YZr4Ni5Sn5 (R3m)

The starting structure is that of ScZr4Ni5Sn5 (R3m), with Sc replaced by Y.

VASP relaxed the atoms and the lattice in PBE, with PBE PAW potentials (Ni_pv, Y_sv, Zr_sv, Sn_d), a 520 eV cutoff, Gaussian smearing of 0.1 eV and 7×7×7 k-points along the computed cell's own vectors. The spins are collinear and spin–orbit coupling is left out, so no moment has an orbital part. An atom's moment is the part within a sphere round it, so the atoms' moments needn't add up to the cell's.

Computing times, on virtual CPUs of a shared Intel Xeon server
Method | k-points | Work | Runs | Total CPU time
PBE (VASP) | 7×7×7 | 1 cell of 15 atoms, relaxed | 4 | 8.9 h
A total includes any relaxation, mostly from another method's geometry, and further runs for band edges, spin states, other properties or references, whose cells and meshes can differ.

The PBE formation energy is against the pure elements, each relaxed by the same method, and has no fitted corrections. In a test on known compounds, such values lay typically 0.05 eV per atom from measured enthalpies, and over 0.18 in one case of ten. It doesn't show whether the crystal is stable against other compounds.

Net spin moment of the 15-atom cell: PBE gives 0.00 μB
Formation energy: PBE gives −0.673 eV/atom
Volume: PBE gives 19.85 Å³ per atom

In PBE the state given has no atom with a moment of 0.1 μB or more, and no gap or one of under 0.1 eV. Its spins started with sizes of 1.5 μB on Ni. The crystal was first relaxed from a start with parallel spins, and two other patterns of signs were then tried at that geometry. Both ended with much the same moments as the first. An order that wasn't tried may lie lower. The relaxation kept the symmetry of the atoms and their starting spins. Any distortions of under 0.02 Å were then averaged out.

The crystal is trigonal, R3m (No. 160, hexagonal axes), with a = 4.370 Å, c = 54.014 Å. These and the sites are of the conventional cell, and the computed one has 15 atoms.

Element | Site | Position | Spin moment in PBE (μB)
Ni | 3a | 0, 0, 0.9971 | 0.00
Ni | 3a | 0, 0, 0.5989 | 0.00
Ni | 3a | 0, 0, 0.2003 | 0.00
Ni | 3a | 0, 0, 0.8016 | 0.00
Ni | 3a | 0, 0, 0.4031 | 0.00
Y | 3a | 0, 0, 0.0490 | 0.00
Zr | 3a | 0, 0, 0.6483 | 0.00
Zr | 3a | 0, 0, 0.2494 | 0.00
Zr | 3a | 0, 0, 0.8507 | 0.00
Zr | 3a | 0, 0, 0.4519 | 0.00
Sn | 3a | 0, 0, 0.3476 | 0.00
Sn | 3a | 0, 0, 0.1512 | 0.00
Sn | 3a | 0, 0, 0.7525 | 0.00
Sn | 3a | 0, 0, 0.9484 | 0.00
Sn | 3a | 0, 0, 0.5498 | 0.00